Relaxed structures: YNbO4

In YNbO4, one Y atom in 8 was replaced by V, Ag or Re. All runs used one cell of 48 atoms, in which the atoms and the lattice relaxed.

YNbO4 (C2/c), relaxed in r2SCAN+D3(BJ)-ATM:
{"group": "C2/c", "cell": {"a": 7.063, "b": 10.949, "c": 5.082, "beta": 131.74}, "sites": [["Nb", "4e", 0, 0.3923, 0.25], ["O", "8f", 0.1606, 0.2892, 0.1622], ["O", "8f", 0.2466, 0.4679, 0.7029], ["Y", "4e", 0, 0.1286, 0.75]]}

V substituting for Y in YNbO4 (C2/c), 1 in 8, spin-polarized, relaxed in HSE06:
{"group": "C2", "cell": {"a": 15.566, "b": 10.921, "c": 7.567, "beta": 116.46}, "sites": [["Nb", "2a", 0, 0.4158, 0], ["Nb", "2b", 0, 0.9169, 0.5], ["Nb", "4c", 0.1252, 0.7057, 0.3761], ["Nb", "4c", 0.1254, 0.2086, 0.8742], ["Nb", "4c", 0.2456, 0.4176, 0.7447], ["O", "4c", 0.0068, 0.3506, 0.2457], ["O", "4c", 0.0085, 0.8429, 0.7365], ["O", "4c", 0.0233, 0.5997, 0.3309], ["O", "4c", 0.0234, 0.104, 0.8194], ["O", "4c", 0.1003, 0.524, 0.0591], ["O", "4c", 0.1016, 0.0212, 0.558], ["O", "4c", 0.1158, 0.7787, 0.139], ["O", "4c", 0.1213, 0.2768, 0.6423], ["O", "4c", 0.1301, 0.283, 0.1099], ["O", "4c", 0.1348, 0.779, 0.6136], ["O", "4c", 0.137, 0.5157, 0.6791], ["O", "4c", 0.1518, 0.0205, 0.1958], ["O", "4c", 0.2266, 0.6016, 0.4346], ["O", "4c", 0.2278, 0.1018, 0.94], ["O", "4c", 0.2423, 0.8449, 0.0149], ["O", "4c", 0.2426, 0.3434, 0.5135], ["V", "2b", 0, 0.4662, 0.5], ["Y", "2a", 0, 0.9422, 0], ["Y", "4c", 0.1232, 0.1858, 0.3753], ["Y", "4c", 0.1241, 0.6817, 0.875], ["Y", "4c", 0.2493, 0.4423, 0.2486]]}

V substituting for Y in YNbO4 (C2/c), 1 in 8, spin-polarized, relaxed in PBEsol:
{"group": "C2", "cell": {"a": 15.521, "b": 10.838, "c": 7.563, "beta": 116.73}, "sites": [["Nb", "2a", 0, 0.4158, 0], ["Nb", "2b", 0, 0.9159, 0.5], ["Nb", "4c", 0.1249, 0.7055, 0.3755], ["Nb", "4c", 0.125, 0.21, 0.873], ["Nb", "4c", 0.2458, 0.4179, 0.7444], ["O", "4c", 0.0062, 0.3495, 0.2468], ["O", "4c", 0.0077, 0.8414, 0.7379], ["O", "4c", 0.0231, 0.1021, 0.819], ["O", "4c", 0.0235, 0.5964, 0.3315], ["O", "4c", 0.1009, 0.5266, 0.0603], ["O", "4c", 0.1019, 0.0234, 0.5586], ["O", "4c", 0.1169, 0.7803, 0.1378], ["O", "4c", 0.1187, 0.2806, 0.6374], ["O", "4c", 0.1294, 0.2839, 0.1108], ["O", "4c", 0.1339, 0.7801, 0.6146], ["O", "4c", 0.1362, 0.5176, 0.6787], ["O", "4c", 0.1509, 0.0233, 0.1945], ["O", "4c", 0.2273, 0.5988, 0.4365], ["O", "4c", 0.2278, 0.1004, 0.9388], ["O", "4c", 0.243, 0.3419, 0.5123], ["O", "4c", 0.2435, 0.8439, 0.0146], ["V", "2b", 0, 0.461, 0.5], ["Y", "2a", 0, 0.9422, 0], ["Y", "4c", 0.1232, 0.1854, 0.375], ["Y", "4c", 0.1241, 0.6813, 0.8744], ["Y", "4c", 0.2494, 0.4425, 0.2488]]}

V substituting for Y in YNbO4 (C2/c), 1 in 8, spin-polarized, relaxed in r2SCAN:
{"group": "C2", "cell": {"a": 15.7, "b": 10.906, "c": 7.553, "beta": 116.58}, "sites": [["Nb", "2a", 0, 0.4186, 0], ["Nb", "2b", 0, 0.9195, 0.5], ["Nb", "4c", 0.1241, 0.7015, 0.3753], ["Nb", "4c", 0.1247, 0.2075, 0.8722], ["Nb", "4c", 0.2452, 0.4214, 0.7433], ["O", "4c", 0.0085, 0.3504, 0.2462], ["O", "4c", 0.0099, 0.8426, 0.7365], ["O", "4c", 0.0224, 0.5961, 0.3267], ["O", "4c", 0.0228, 0.1025, 0.8174], ["O", "4c", 0.1015, 0.5255, 0.0616], ["O", "4c", 0.1024, 0.0235, 0.5601], ["O", "4c", 0.1141, 0.7783, 0.1389], ["O", "4c", 0.1151, 0.2816, 0.6367], ["O", "4c", 0.1307, 0.2829, 0.1088], ["O", "4c", 0.136, 0.7791, 0.6131], ["O", "4c", 0.1362, 0.5183, 0.6775], ["O", "4c", 0.1504, 0.0225, 0.1933], ["O", "4c", 0.2277, 0.5994, 0.4375], ["O", "4c", 0.228, 0.1015, 0.9388], ["O", "4c", 0.2401, 0.3434, 0.5127], ["O", "4c", 0.2421, 0.8448, 0.0171], ["V", "2b", 0, 0.455, 0.5], ["Y", "2a", 0, 0.941, 0], ["Y", "4c", 0.1233, 0.1862, 0.375], ["Y", "4c", 0.1241, 0.6822, 0.8746], ["Y", "4c", 0.2495, 0.4414, 0.2489]]}

V substituting for Y in YNbO4 (C2/c), 1 in 8, spin-polarized, relaxed in r2SCAN+D3(BJ)-ATM:
{"group": "C2", "cell": {"a": 15.681, "b": 10.867, "c": 7.537, "beta": 116.63}, "sites": [["Nb", "2a", 0, 0.4191, 0], ["Nb", "2b", 0, 0.9197, 0.5], ["Nb", "4c", 0.124, 0.701, 0.3751], ["Nb", "4c", 0.1245, 0.2077, 0.8716], ["Nb", "4c", 0.2453, 0.4219, 0.743], ["O", "4c", 0.0084, 0.3502, 0.2462], ["O", "4c", 0.0098, 0.8424, 0.7366], ["O", "4c", 0.0222, 0.5953, 0.3257], ["O", "4c", 0.0227, 0.1021, 0.8168], ["O", "4c", 0.1017, 0.526, 0.0624], ["O", "4c", 0.1025, 0.0242, 0.5607], ["O", "4c", 0.1139, 0.2829, 0.635], ["O", "4c", 0.1143, 0.7784, 0.1389], ["O", "4c", 0.1305, 0.2831, 0.1086], ["O", "4c", 0.1357, 0.7794, 0.613], ["O", "4c", 0.1363, 0.5189, 0.6771], ["O", "4c", 0.1501, 0.0231, 0.1925], ["O", "4c", 0.2278, 0.5986, 0.4385], ["O", "4c", 0.2279, 0.1013, 0.9385], ["O", "4c", 0.2402, 0.343, 0.5126], ["O", "4c", 0.2425, 0.8447, 0.0177], ["V", "2b", 0, 0.4523, 0.5], ["Y", "2a", 0, 0.9409, 0], ["Y", "4c", 0.1234, 0.1861, 0.3748], ["Y", "4c", 0.1241, 0.6822, 0.8745], ["Y", "4c", 0.2496, 0.4414, 0.249]]}

Ag substituting for Y in YNbO4 (C2/c), 1 in 8, relaxed in HSE06:
{"group": "C2", "cell": {"a": 15.538, "b": 11.034, "c": 7.657, "beta": 116.68}, "sites": [["Ag", "2b", 0, 0.4837, 0.5], ["Nb", "2a", 0, 0.4142, 0], ["Nb", "2b", 0, 0.9152, 0.5], ["Nb", "4c", 0.1265, 0.2082, 0.88], ["Nb", "4c", 0.1283, 0.713, 0.3771], ["Nb", "4c", 0.2479, 0.4106, 0.7489], ["O", "4c", 0.0048, 0.3407, 0.2311], ["O", "4c", 0.0066, 0.8463, 0.7371], ["O", "4c", 0.0246, 0.1028, 0.8225], ["O", "4c", 0.0249, 0.6085, 0.3079], ["O", "4c", 0.1013, 0.0196, 0.5572], ["O", "4c", 0.1015, 0.5204, 0.0569], ["O", "4c", 0.1204, 0.7832, 0.1396], ["O", "4c", 0.1301, 0.2711, 0.6535], ["O", "4c", 0.1318, 0.7775, 0.6129], ["O", "4c", 0.1362, 0.2799, 0.1174], ["O", "4c", 0.137, 0.5122, 0.6821], ["O", "4c", 0.1539, 0.019, 0.1997], ["O", "4c", 0.2265, 0.6051, 0.4319], ["O", "4c", 0.229, 0.101, 0.9458], ["O", "4c", 0.2401, 0.8457, 0.0094], ["O", "4c", 0.2444, 0.3446, 0.5132], ["Y", "2a", 0, 0.9448, 0], ["Y", "4c", 0.1225, 0.1849, 0.3759], ["Y", "4c", 0.1242, 0.6835, 0.878], ["Y", "4c", 0.2493, 0.4433, 0.2474]]}

Ag substituting for Y in YNbO4 (C2/c), 1 in 8, relaxed in PBEsol:
{"group": "C2", "cell": {"a": 15.519, "b": 10.956, "c": 7.641, "beta": 116.8}, "sites": [["Ag", "2b", 0, 0.48, 0.5], ["Nb", "2a", 0, 0.4142, 0], ["Nb", "2b", 0, 0.9149, 0.5], ["Nb", "4c", 0.1268, 0.2086, 0.8805], ["Nb", "4c", 0.1281, 0.7133, 0.376], ["Nb", "4c", 0.2488, 0.411, 0.7512], ["O", "4c", 0.0042, 0.3408, 0.2343], ["O", "4c", 0.0062, 0.8454, 0.7384], ["O", "4c", 0.024, 0.1016, 0.8214], ["O", "4c", 0.0249, 0.6066, 0.3061], ["O", "4c", 0.1017, 0.0217, 0.5581], ["O", "4c", 0.1018, 0.5225, 0.057], ["O", "4c", 0.1205, 0.7846, 0.1369], ["O", "4c", 0.1309, 0.2719, 0.6531], ["O", "4c", 0.1313, 0.7784, 0.6136], ["O", "4c", 0.1344, 0.2816, 0.1183], ["O", "4c", 0.1383, 0.5132, 0.6858], ["O", "4c", 0.1524, 0.0218, 0.1991], ["O", "4c", 0.2272, 0.6035, 0.4315], ["O", "4c", 0.2293, 0.0979, 0.9475], ["O", "4c", 0.2404, 0.8434, 0.0064], ["O", "4c", 0.2447, 0.3445, 0.5127], ["Y", "2a", 0, 0.945, 0], ["Y", "4c", 0.1227, 0.1845, 0.3764], ["Y", "4c", 0.1241, 0.6826, 0.8769], ["Y", "4c", 0.2494, 0.4434, 0.2483]]}

Ag substituting for Y in YNbO4 (C2/c), 1 in 8, relaxed in r2SCAN:
{"group": "C2", "cell": {"a": 15.65, "b": 11.036, "c": 7.648, "beta": 116.67}, "sites": [["Ag", "2b", 0, 0.4784, 0.5], ["Nb", "2a", 0, 0.4166, 0], ["Nb", "2b", 0, 0.9172, 0.5], ["Nb", "4c", 0.1267, 0.2065, 0.8803], ["Nb", "4c", 0.1281, 0.7112, 0.3763], ["Nb", "4c", 0.2485, 0.4127, 0.7503], ["O", "4c", 0.0057, 0.3418, 0.233], ["O", "4c", 0.0075, 0.8464, 0.7372], ["O", "4c", 0.0238, 0.1022, 0.8206], ["O", "4c", 0.0247, 0.6075, 0.3059], ["O", "4c", 0.102, 0.0212, 0.559], ["O", "4c", 0.1022, 0.522, 0.058], ["O", "4c", 0.1192, 0.7834, 0.1381], ["O", "4c", 0.1292, 0.2715, 0.6536], ["O", "4c", 0.1328, 0.7776, 0.6131], ["O", "4c", 0.136, 0.2804, 0.1173], ["O", "4c", 0.1379, 0.513, 0.6842], ["O", "4c", 0.1524, 0.0206, 0.198], ["O", "4c", 0.2273, 0.6037, 0.4329], ["O", "4c", 0.2297, 0.0991, 0.948], ["O", "4c", 0.2391, 0.8449, 0.008], ["O", "4c", 0.2435, 0.3447, 0.5135], ["Y", "2a", 0, 0.9442, 0], ["Y", "4c", 0.1227, 0.1853, 0.3764], ["Y", "4c", 0.1239, 0.6835, 0.8767], ["Y", "4c", 0.2494, 0.4427, 0.2481]]}

Ag substituting for Y in YNbO4 (C2/c), 1 in 8, relaxed in r2SCAN+D3(BJ)-ATM:
{"group": "C2", "cell": {"a": 15.623, "b": 10.997, "c": 7.635, "beta": 116.69}, "sites": [["Ag", "2b", 0, 0.4782, 0.5], ["Nb", "2a", 0, "5/12", 0], ["Nb", "2b", 0, 0.9171, 0.5], ["Nb", "4c", 0.1267, 0.2066, 0.8802], ["Nb", "4c", 0.1281, 0.711, 0.3762], ["Nb", "4c", 0.2487, 0.4129, 0.7505], ["O", "4c", 0.0055, 0.342, 0.2334], ["O", "4c", 0.0073, 0.8461, 0.7374], ["O", "4c", 0.0237, 0.1018, 0.8202], ["O", "4c", 0.0247, 0.6067, 0.3056], ["O", "4c", 0.102, 0.0217, 0.5593], ["O", "4c", 0.1022, 0.5226, 0.0583], ["O", "4c", 0.1194, 0.7837, 0.138], ["O", "4c", 0.1292, 0.2718, 0.6533], ["O", "4c", 0.1326, 0.7777, 0.6131], ["O", "4c", 0.1356, 0.2808, 0.1172], ["O", "4c", 0.1379, 0.5133, 0.6841], ["O", "4c", 0.1522, 0.0213, 0.1978], ["O", "4c", 0.2274, 0.6032, 0.4332], ["O", "4c", 0.2296, 0.0985, 0.9483], ["O", "4c", 0.2394, 0.8445, 0.0079], ["O", "4c", 0.2437, 0.3446, 0.5135], ["Y", "2a", 0, 0.9442, 0], ["Y", "4c", 0.1227, 0.1852, 0.3763], ["Y", "4c", 0.1239, 0.6833, 0.8766], ["Y", "4c", 0.2494, 0.4427, 0.2482]]}

Re substituting for Y in YNbO4 (C2/c), 1 in 8, spin-polarized, relaxed in HSE06:
{"group": "C2", "cell": {"a": 15.612, "b": 11.031, "c": 7.622, "beta": 117.07}, "sites": [["Nb", "2a", 0, 0.4228, 0], ["Nb", "2b", 0, 0.9185, 0.5], ["Nb", "4c", 0.1261, 0.7112, 0.37], ["Nb", "4c", 0.1266, 0.2069, 0.8846], ["Nb", "4c", 0.243, 0.4223, 0.743], ["O", "4c", 0.0078, 0.3504, 0.2389], ["O", "4c", 0.0095, 0.8489, 0.7375], ["O", "4c", 0.0232, 0.1057, 0.8247], ["O", "4c", 0.0255, 0.6119, 0.2948], ["O", "4c", 0.1018, 0.0219, 0.5577], ["O", "4c", 0.1033, 0.5223, 0.0569], ["O", "4c", 0.1064, 0.2738, 0.6319], ["O", "4c", 0.1179, 0.7859, 0.135], ["O", "4c", 0.1301, 0.5098, 0.6705], ["O", "4c", 0.1319, 0.2811, 0.1144], ["O", "4c", 0.1355, 0.78, 0.6124], ["O", "4c", 0.1544, 0.0248, 0.1954], ["O", "4c", 0.2281, 0.6054, 0.4303], ["O", "4c", 0.2282, 0.1031, 0.9412], ["O", "4c", 0.2361, 0.3467, 0.5126], ["O", "4c", 0.2488, 0.8456, 0.0228], ["Re", "2b", 0, 0.4014, 0.5], ["Y", "2a", 0, 0.9423, 0], ["Y", "4c", 0.1219, 0.6839, 0.8701], ["Y", "4c", 0.1248, 0.1834, 0.3749], ["Y", "4c", 0.2495, 0.4422, 0.2506]]}

Re substituting for Y in YNbO4 (C2/c), 1 in 8, spin-polarized, relaxed in PBEsol:
{"group": "C2", "cell": {"a": 15.628, "b": 10.948, "c": 7.577, "beta": 117.2}, "sites": [["Nb", "2a", 0, 0.4241, 0], ["Nb", "2b", 0, 0.9207, 0.5], ["Nb", "4c", 0.1269, 0.712, 0.3694], ["Nb", "4c", 0.1302, 0.2035, 0.8887], ["Nb", "4c", 0.2447, 0.4236, 0.7481], ["O", "4c", 0.0084, 0.8483, 0.7372], ["O", "4c", 0.0124, 0.3555, 0.2518], ["O", "4c", 0.0223, 0.1046, 0.8217], ["O", "4c", 0.0261, 0.6104, 0.2937], ["O", "4c", 0.1036, 0.0238, 0.5625], ["O", "4c", 0.104, 0.5255, 0.0552], ["O", "4c", 0.1062, 0.2719, 0.6346], ["O", "4c", 0.1191, 0.7897, 0.1326], ["O", "4c", 0.126, 0.5052, 0.6645], ["O", "4c", 0.1271, 0.2839, 0.1108], ["O", "4c", 0.137, 0.78, 0.6148], ["O", "4c", 0.1532, 0.0298, 0.1925], ["O", "4c", 0.2291, 0.6044, 0.431], ["O", "4c", 0.2318, 0.0953, 0.9521], ["O", "4c", 0.2357, 0.3473, 0.5141], ["O", "4c", 0.2486, 0.8413, 0.0187], ["Re", "2b", 0, 0.3993, 0.5], ["Y", "2a", 0, 0.9447, 0], ["Y", "4c", 0.1205, 0.6836, 0.8675], ["Y", "4c", 0.1236, 0.1839, 0.3748], ["Y", "4c", 0.248, 0.4417, 0.2501]]}

Re substituting for Y in YNbO4 (C2/c), 1 in 8, spin-polarized, relaxed in r2SCAN:
{"group": "C2", "cell": {"a": 15.815, "b": 11.029, "c": 7.563, "beta": 117.01}, "sites": [["Nb", "2a", 0, 0.4267, 0], ["Nb", "2b", 0, 0.9253, 0.5], ["Nb", "4c", 0.1273, 0.7102, 0.3688], ["Nb", "4c", 0.1309, 0.1997, 0.8891], ["Nb", "4c", 0.2446, 0.4259, 0.7501], ["O", "4c", 0.0099, 0.8499, 0.7347], ["O", "4c", 0.0163, 0.3574, 0.2535], ["O", "4c", 0.0221, 0.1051, 0.8189], ["O", "4c", 0.0261, 0.6125, 0.2916], ["O", "4c", 0.1037, 0.5236, 0.0546], ["O", "4c", 0.1045, 0.0241, 0.5641], ["O", "4c", 0.1067, 0.2712, 0.6389], ["O", "4c", 0.1165, 0.7885, 0.1315], ["O", "4c", 0.1279, 0.506, 0.6667], ["O", "4c", 0.1283, 0.2827, 0.1087], ["O", "4c", 0.1396, 0.7793, 0.6145], ["O", "4c", 0.1527, 0.0294, 0.1907], ["O", "4c", 0.2291, 0.6044, 0.4305], ["O", "4c", 0.2329, 0.095, 0.9532], ["O", "4c", 0.2353, 0.3478, 0.5176], ["O", "4c", 0.2467, 0.8413, 0.0188], ["Re", "2b", 0, 0.3973, 0.5], ["Y", "2a", 0, 0.9442, 0], ["Y", "4c", 0.12, 0.6841, 0.8651], ["Y", "4c", 0.124, 0.1843, 0.3752], ["Y", "4c", 0.248, 0.4405, 0.2508]]}

Re substituting for Y in YNbO4 (C2/c), 1 in 8, spin-polarized, relaxed in r2SCAN+D3(BJ)-ATM:
{"group": "C2", "cell": {"a": 15.681, "b": 10.977, "c": 7.603, "beta": 117.09}, "sites": [["Nb", "2a", 0, 0.4256, 0], ["Nb", "2b", 0, 0.9203, 0.5], ["Nb", "4c", 0.1259, 0.7088, 0.37], ["Nb", "4c", 0.1268, 0.2051, 0.8846], ["Nb", "4c", 0.2432, 0.4244, 0.7437], ["O", "4c", 0.0088, 0.3518, 0.2412], ["O", "4c", 0.0098, 0.8479, 0.7373], ["O", "4c", 0.0223, 0.1041, 0.8223], ["O", "4c", 0.0249, 0.6082, 0.2955], ["O", "4c", 0.1025, 0.024, 0.56], ["O", "4c", 0.1045, 0.5252, 0.0589], ["O", "4c", 0.1053, 0.2748, 0.6312], ["O", "4c", 0.1173, 0.7858, 0.1349], ["O", "4c", 0.1291, 0.5116, 0.6713], ["O", "4c", 0.1313, 0.282, 0.1135], ["O", "4c", 0.1364, 0.78, 0.6129], ["O", "4c", 0.153, 0.0269, 0.1924], ["O", "4c", 0.2287, 0.6028, 0.4341], ["O", "4c", 0.2289, 0.1001, 0.9435], ["O", "4c", 0.2356, 0.3464, 0.5129], ["O", "4c", 0.2482, 0.8444, 0.0223], ["Re", "2b", 0, 0.4038, 0.5], ["Y", "2a", 0, 0.9419, 0], ["Y", "4c", 0.122, 0.6837, 0.87], ["Y", "4c", 0.1247, 0.184, 0.3748], ["Y", "4c", 0.2493, 0.4418, 0.2505]]}
